Crystal record: Mg2ZrSnO6 (P4/mmm)

Mg2ZrSnO6 was modelled from Ba2ZrTiO6 (P4/mmm; itself made from BaTiO3 by substitution) by replacing Ba by Pb, then replacing Ti by Sn, then replacing Pb by Mg.

PBE: plane-wave DFT (GPAW), gave the structure
HSE06@PBE: hybrid DFT (GPAW), at the PBE geometry
MACE-MPA-0: machine-learned potential, relaxed for itself

Computing times, on virtual CPUs of a shared server
Method | k-points | One run
PBE (GPAW) | 6×6×3 | 2.6 min on 2 CPUs
SCAN (VASP) | 6×6×3 | not given
HSE06@PBE (GPAW) | 4×4×2 | 3.4 min on 4 CPUs
MACE-MPA-0 | n/a | under 1 s on 1 CPU
One run is the wall time to compute the 10-atom cell from scratch, at fixed geometry with those k-points, plus any analysis of its bands, orbitals and charges, which differs between methods.

A machine-learned potential finds that this structure, once disturbed, distorts and gains at least 509 meV per atom.

data_Mg2ZrSnO6
_symmetry_space_group_name_H-M 'P4/mmm'
_symmetry_Int_Tables_number 123
_cell_length_a 4.069
_cell_length_b 4.069
_cell_length_c 8.065
_cell_angle_alpha 90
_cell_angle_beta 90
_cell_angle_gamma 90
loop_
_atom_site_label
_atom_site_fract_x
_atom_site_fract_y
_atom_site_fract_z
O1 0 0.5 0
O2 0 0 0.2463
O3 0 0.5 0.5
Sn1 0 0 0
Zr1 0 0 0.5
Mg1 0.5 0.5 0.2415

Zr has 6 O at 2.03 to 2.05 Å; Sn has 6 O at 1.99 to 2.03 Å.

At 0 K, PBE finds it unstable, with imaginary vibration at the zone centre (down to 249i cm⁻¹).

Property | Method and value
Band gap (eV) | PBE gives 0.65, HSE06@PBE gives 2.03
Formation energy (eV/atom) | PBE gives −1.996, MACE-MPA-0 gives −2.097
Volume per atom (Å³) | PBE gives 13.36, MACE-MPA-0 gives 13.62
Harmonic-mean electron mass (m_e) | PBE gives 0.250
Highest TO phonon at Γ (cm⁻¹) | PBE gives 831, MACE-MPA-0 gives 816

In PBE the gap is indirect; the valence edge is mainly O p; the conduction edge is mainly Mg s and O s.